Relaxed structures: SnZnO2

In SnZnO2, every Sn atom was replaced by Ge or Cd. Each began in the structure of SnZnO2, and the atoms and the lattice relaxed within its symmetry.

CdZnO2 (P4/nmm), unstable to distortion according to a learned potential, relaxed in rev-vdW-DF2 (VASP):
{"group": "P4/nmm", "origin": 2, "cell": {"a": 4.095, "c": 6.834}, "sites": [["Cd", "2c", 0.25, 0.25, 0.6154], ["O", "2a", 0.25, 0.75, 0], ["O", "2b", 0.25, 0.75, 0.5], ["Zn", "2c", 0.25, 0.25, 0.055]]}

CdZnO2 (P4/nmm), held on the lattice of SnZnO2, relaxed in rev-vdW-DF2 (VASP):
{"group": "P4/nmm", "origin": 2, "cell": {"a": 3.941, "c": 8.8}, "sites": [["Cd", "2c", 0.25, 0.25, 0.6035], ["O", "2a", 0.25, 0.75, 0], ["O", "2b", 0.25, 0.75, 0.5], ["Zn", "2c", 0.25, 0.25, 0.9643]]}
